Relaxed structures: ZrSnSi2O8

Biaxial strain was applied to ZrSnSi2O8 in the (001) plane. Positive strain is tensile. Indices refer to the conventional cell of the ordered crystal (Immm). The atoms and the rest of the lattice relaxed, so that the only stress is the imposed one.

ZrSnSi2O8 (Immm), -1.5% biaxial strain in the (001) plane, relaxed in PBEsol (VASP):
{"group": "Immm", "cell": {"a": 5.799, "b": 6.265, "c": 6.514}, "sites": [["O", "4i", 0, 0, 0.3222], ["O", "4j", 0, 0.5, 0.1781], ["O", "8n", 0.2496, 0.2235, 0], ["Si", "4f", 0.2455, 0.5, 0], ["Sn", "2a", 0, 0, 0], ["Zr", "2b", 0, 0.5, 0.5]]}

ZrSnSi2O8 (Immm), -3% biaxial strain in the (001) plane, relaxed in PBEsol (VASP):
{"group": "Immm", "cell": {"a": 5.71, "b": 6.17, "c": 6.535}, "sites": [["O", "4i", 0, 0, 0.3219], ["O", "4j", 0, 0.5, 0.1788], ["O", "8n", 0.2489, 0.224, 0], ["Si", "4f", 0.2458, 0.5, 0], ["Sn", "2a", 0, 0, 0], ["Zr", "2b", 0, 0.5, 0.5]]}

ZrSnSi2O8 (Immm), -4.5% biaxial strain in the (001) plane, relaxed in PBEsol (VASP):
{"group": "Immm", "cell": {"a": 5.622, "b": 6.074, "c": 6.557}, "sites": [["O", "4i", 0, 0, 0.3214], ["O", "4j", 0, 0.5, 0.1796], ["O", "8n", 0.2482, 0.2246, 0], ["Si", "4f", 0.2461, 0.5, 0], ["Sn", "2a", 0, 0, 0], ["Zr", "2b", 0, 0.5, 0.5]]}

ZrSnSi2O8 (Immm), -4.5% biaxial strain in the (001) plane, other dimensions held, relaxed in PBEsol (VASP):
{"group": "Immm", "cell": {"a": 5.622, "b": 6.074, "c": 6.495}, "sites": [["O", "4i", 0, 0, 0.321], ["O", "4j", 0, 0.5, 0.1797], ["O", "8n", 0.2483, 0.2248, 0], ["Si", "4f", 0.2462, 0.5, 0], ["Sn", "2a", 0, 0, 0], ["Zr", "2b", 0, 0.5, 0.5]]}
